Relaxed structures: SnSi7C8

The amount of N in SnSi7C8 was varied, by putting it in place of one C atom (site 7 of 8) in cells of 48 and 16 atoms. In each cell the atoms and the lattice relaxed.

N substituting for C (site 7 of 8) in SnSi7C8 (R3m), 4.17% N, spin-polarized, relaxed in PBEsol (VASP):
48
Lattice="0 -5.4273 -0.0046 4.6937 -2.7137 -0.0023 0 1.8268 20.6266" pbc="T T T"
C 3.128 -5.426 0.102
C 1.566 -2.712 0.105
C 0 0.003 0.107
Si 3.129 -5.425 1.999
Si 1.565 -2.711 2.001
Si 0 0.003 2.003
C 1.565 -4.52 2.611
C 0 -1.806 2.612
C 3.129 -1.806 2.613
Si 1.564 -4.519 4.501
Si 0 -1.805 4.503
Si 3.129 -1.805 4.504
C 0 -3.614 5.119
C 3.129 -3.614 5.119
C 1.565 -0.9 5.121
Si 0 -3.613 7.004
Si 3.129 -3.613 7.004
Si 1.564 -0.9 7.007
C 3.129 -5.422 7.625
C 1.565 -2.708 7.627
C 0 0.005 7.629
Si 3.129 -5.421 9.504
Si 1.565 -2.707 9.506
Si 0 0.006 9.51
C 1.565 -4.515 10.133
C 0 -1.803 10.136
C 3.128 -1.802 10.135
Si 1.563 -4.517 12.008
Si 0 -1.8 12.011
Si 3.13 -1.803 12.01
C 0 -3.614 12.617
C 3.131 -3.609 12.615
C 1.563 -0.896 12.617
Sn 0 -3.611 14.793
Sn 3.138 -3.601 14.791
Sn 1.556 -0.888 14.793
C 3.127 -5.413 15.765
C 1.566 -2.7 15.767
N 0 0.017 15.859
Si 3.129 -5.41 17.62
Si 1.565 -2.696 17.622
Si 0 0.019 17.657
C 1.563 -4.506 18.219
C 0 -1.788 18.22
C 3.131 -1.792 18.221
Si 1.563 -4.505 20.124
Si 0 -1.788 20.126
Si 3.131 -1.791 20.126

N substituting for C (site 7 of 8) in SnSi7C8 (R3m), 12.5% N, spin-polarized, relaxed in PBEsol (VASP):
16
Lattice="-1.5534 2.6905 0 -3.1067 0 0 1.5534 -0.8968 20.8661" pbc="T T T"
C 0 0 0.148
Si 0 0 2.04
C -1.553 0.897 2.661
Si -1.553 0.897 4.551
C -3.107 1.794 5.174
Si -3.107 1.794 7.063
C 0 0 7.686
Si 0 0 9.575
C -1.553 0.897 10.198
Si -1.553 0.897 12.094
C -3.107 1.794 12.664
Sn -3.107 1.794 14.935
N 0 0 16.13
Si 0 0 17.902
C -1.553 0.897 18.496
Si -1.553 0.897 20.396
